Relaxed structures: In4P2AsSb

In In4P2AsSb, one As atom in 5 was replaced by C, Ge or Se. All runs used one cell of 40 atoms, in which the atoms and the lattice relaxed.

In4P2AsSb (I-4), relaxed in r2SCAN+D3(BJ)-ATM:
{"group": "I-4", "cell": {"a": 6.098, "c": 12.141}, "sites": [["As", "2b", 0, 0, 0.5], ["In", "8g", 0.2282, 0.7393, 0.8791], ["P", "2a", 0, 0, 0], ["P", "2d", 0, 0.5, 0.75], ["Sb", "2c", 0, 0.5, 0.25]]}

C substituting for As in In4P2AsSb (I-4), 1 in 5, relaxed in r2SCAN:
{"group": "I-4", "cell": {"a": 13.55, "c": 12.101}, "sites": [["As", "8g", 0.098, 0.698, 0.9988], ["C", "2b", 0, 0, 0.5], ["In", "8g", 0.0404, 0.849, 0.1218], ["In", "8g", 0.0472, 0.3376, 0.3801], ["In", "8g", 0.0528, 0.8731, 0.6021], ["In", "8g", 0.0553, 0.3609, 0.8783], ["In", "8g", 0.2383, 0.247, 0.1258], ["P", "2a", 0, 0, 0], ["P", "2d", 0, 0.5, 0.75], ["P", "8g", 0.0985, 0.1946, 0.2557], ["P", "8g", 0.1022, 0.7077, 0.5006], ["Sb", "2c", 0, 0.5, 0.25], ["Sb", "8g", 0.0956, 0.1981, 0.7452]]}

C substituting for As in In4P2AsSb (I-4), 1 in 5, relaxed in PBEsol:
{"group": "I-4", "cell": {"a": 13.48, "c": 12.035}, "sites": [["As", "8g", 0.0979, 0.6976, 0.9988], ["C", "2b", 0, 0, 0.5], ["In", "8g", 0.0404, 0.849, 0.1217], ["In", "8g", 0.0467, 0.3372, 0.38], ["In", "8g", 0.0531, 0.8734, 0.6018], ["In", "8g", 0.0558, 0.3612, 0.8785], ["In", "8g", 0.2383, 0.2468, 0.1262], ["P", "2a", 0, 0, 0], ["P", "2d", 0, 0.5, 0.75], ["P", "8g", 0.0985, 0.1942, 0.2558], ["P", "8g", 0.1026, 0.7083, 0.5006], ["Sb", "2c", 0, 0.5, 0.25], ["Sb", "8g", 0.095, 0.1982, 0.7451]]}

C substituting for As in In4P2AsSb (I-4), 1 in 5, relaxed in r2SCAN+D3(BJ)-ATM:
{"group": "I-4", "cell": {"a": 13.498, "c": 12.054}, "sites": [["As", "8g", 0.0979, 0.6979, 0.9988], ["C", "2b", 0, 0, 0.5], ["In", "8g", 0.0404, 0.849, 0.1217], ["In", "8g", 0.0471, 0.3375, 0.3801], ["In", "8g", 0.053, 0.8731, 0.6021], ["In", "8g", 0.0554, 0.3609, 0.8784], ["In", "8g", 0.2383, 0.2469, 0.1259], ["P", "2a", 0, 0, 0], ["P", "2d", 0, 0.5, 0.75], ["P", "8g", 0.0986, 0.1945, 0.2557], ["P", "8g", 0.1024, 0.7078, 0.5007], ["Sb", "2c", 0, 0.5, 0.25], ["Sb", "8g", 0.0954, 0.1981, 0.7452]]}

Ge substituting for As in In4P2AsSb (I-4), 1 in 5, relaxed in r2SCAN:
{"group": "I-4", "cell": {"a": 13.688, "c": 12.194}, "sites": [["As", "8g", 0.1012, 0.7003, 0.0002], ["Ge", "2b", 0, 0, 0.5], ["In", "8g", 0.0392, 0.8501, 0.1214], ["In", "8g", 0.049, 0.3604, 0.8795], ["In", "8g", 0.0499, 0.3387, 0.3788], ["In", "8g", 0.0614, 0.8528, 0.6184], ["In", "8g", 0.2397, 0.2521, 0.1205], ["P", "2a", 0, 0, 0], ["P", "2d", 0, 0.5, 0.75], ["P", "8g", 0.0992, 0.6992, 0.5014], ["P", "8g", 0.101, 0.2002, 0.2489], ["Sb", "2c", 0, 0.5, 0.25], ["Sb", "8g", 0.0988, 0.2001, 0.7498]]}

Ge substituting for As in In4P2AsSb (I-4), 1 in 5, relaxed in PBEsol:
{"group": "I-4", "cell": {"a": 13.618, "c": 12.126}, "sites": [["As", "8g", 0.1013, 0.7004, 0.0002], ["Ge", "2b", 0, 0, 0.5], ["In", "8g", 0.039, 0.8502, 0.1214], ["In", "8g", 0.049, 0.3605, 0.8795], ["In", "8g", 0.0499, 0.3384, 0.3788], ["In", "8g", 0.0617, 0.8526, 0.6185], ["In", "8g", 0.2395, 0.2524, 0.1204], ["P", "2a", 0, 0, 0], ["P", "2d", 0, 0.5, 0.75], ["P", "8g", 0.099, 0.6992, 0.5016], ["P", "8g", 0.1011, 0.2002, 0.2489], ["Sb", "2c", 0, 0.5, 0.25], ["Sb", "8g", 0.0987, 0.2, 0.7497]]}

Ge substituting for As in In4P2AsSb (I-4), 1 in 5, relaxed in r2SCAN+D3(BJ)-ATM:
{"group": "I-4", "cell": {"a": 13.635, "c": 12.144}, "sites": [["As", "8g", 0.1012, 0.7004, 0.0002], ["Ge", "2b", 0, 0, 0.5], ["In", "8g", 0.0391, 0.8501, 0.1214], ["In", "8g", 0.0489, 0.3604, 0.8795], ["In", "8g", 0.0499, 0.3386, 0.3788], ["In", "8g", 0.0614, 0.8528, 0.6183], ["In", "8g", 0.2397, 0.2522, 0.1204], ["P", "2a", 0, 0, 0], ["P", "2d", 0, 0.5, 0.75], ["P", "8g", 0.0991, 0.6992, 0.5015], ["P", "8g", 0.1011, 0.2002, 0.2489], ["Sb", "2c", 0, 0.5, 0.25], ["Sb", "8g", 0.0987, 0.2, 0.7497]]}

Se substituting for As in In4P2AsSb (I-4), 1 in 5, relaxed in r2SCAN:
{"group": "I-4", "cell": {"a": 13.749, "c": 12.216}, "sites": [["As", "8g", 0.0993, 0.7007, 0], ["In", "8g", 0.0386, 0.8506, 0.1205], ["In", "8g", 0.0495, 0.3606, 0.8784], ["In", "8g", 0.0507, 0.3403, 0.3797], ["In", "8g", 0.0623, 0.8429, 0.6252], ["In", "8g", 0.2383, 0.2488, 0.1204], ["P", "2a", 0, 0, 0], ["P", "2d", 0, 0.5, 0.75], ["P", "8g", 0.0992, 0.2004, 0.2509], ["P", "8g", 0.1005, 0.6986, 0.4987], ["Sb", "2c", 0, 0.5, 0.25], ["Sb", "8g", 0.1019, 0.1997, 0.7499], ["Se", "2b", 0, 0, 0.5]]}

Se substituting for As in In4P2AsSb (I-4), 1 in 5, relaxed in PBEsol:
{"group": "I-4", "cell": {"a": 13.682, "c": 12.15}, "sites": [["As", "8g", 0.0992, 0.7006, 0], ["In", "8g", 0.0383, 0.8506, 0.1205], ["In", "8g", 0.0497, 0.3608, 0.8784], ["In", "8g", 0.0505, 0.3401, 0.3798], ["In", "8g", 0.0622, 0.843, 0.6249], ["In", "8g", 0.238, 0.2487, 0.1205], ["P", "2a", 0, 0, 0], ["P", "2d", 0, 0.5, 0.75], ["P", "8g", 0.0991, 0.2004, 0.2511], ["P", "8g", 0.1006, 0.6986, 0.4985], ["Sb", "2c", 0, 0.5, 0.25], ["Sb", "8g", 0.102, 0.1997, 0.75], ["Se", "2b", 0, 0, 0.5]]}

Se substituting for As in In4P2AsSb (I-4), 1 in 5, relaxed in r2SCAN+D3(BJ)-ATM:
{"group": "I-4", "cell": {"a": 13.695, "c": 12.167}, "sites": [["As", "8g", 0.0993, 0.7007, 0], ["In", "8g", 0.0385, 0.8506, 0.1205], ["In", "8g", 0.0495, 0.3606, 0.8784], ["In", "8g", 0.0507, 0.3403, 0.3798], ["In", "8g", 0.0623, 0.8429, 0.625], ["In", "8g", 0.2382, 0.2487, 0.1204], ["P", "2a", 0, 0, 0], ["P", "2d", 0, 0.5, 0.75], ["P", "8g", 0.0991, 0.2003, 0.2511], ["P", "8g", 0.1005, 0.6986, 0.4986], ["Sb", "2c", 0, 0.5, 0.25], ["Sb", "8g", 0.1019, 0.1997, 0.7499], ["Se", "2b", 0, 0, 0.5]]}
